Crystal record: MnGeSe3 (R3)

This crystal was derived from MnGeO3 (R3c; itself made from Fe2O3 by substitution) by replacing O by Se.

How was it computed?
The geometry is from PBE (VASP, 520 eV cutoff) under symmetry constraints.

Computing times, on virtual CPUs of a shared server
Method | k-points | One run
PBE (VASP) | 7×7×7 | 3.6 min on 8 CPUs
r2SCAN (VASP) | 7×7×7 | 5.5 min on 16 CPUs
One run is the wall time to compute the 10-atom cell from scratch, at fixed geometry with those k-points, plus any analysis of its bands, orbitals and charges, which differs between methods.

To within 0.02 Å, the relaxed crystal has the higher symmetry R3c. In a test of crystals so near a higher symmetry, about one in twenty had stopped over 1 meV per atom short of its minimum. The density of states is a broadened average over interpolated bands, and can be 20% or more from the value at the Fermi level itself. The formation energy's elemental references include antiferromagnetic fcc Mn. Bulk MnGeSe3 was computed with one antiparallel order, which can lower its symmetry. At its relaxed geometry under PBE, the parallel order ends about 145 meV per magnetic atom lower, so the moment, gap and stability given are not the ground state's.

Where are the atoms?
Trigonal, R3 (No. 146, hexagonal axes), with a = 6.568 Å, c = 17.450 Å
Se 9b (0.3167, 0.0338, 0.2519), 9b (0.6330, 0.0168, 0.0853)
Mn 3a (0, 0, 0.3465), 3a (0, 0, 0.8464)
Ge 3a (0, 0, 0.1477), 3a (0, 0, 0.6477)

What does the calculation predict?
Formation energy (eV/atom): PBE gives −0.248
Volume per atom (Å³): PBE gives 21.73
Density of states at E_F (states/eV per atom): PBE gives 0.67

It has no band gap in PBE, and the states at the Fermi level are mainly Mn d and Se p.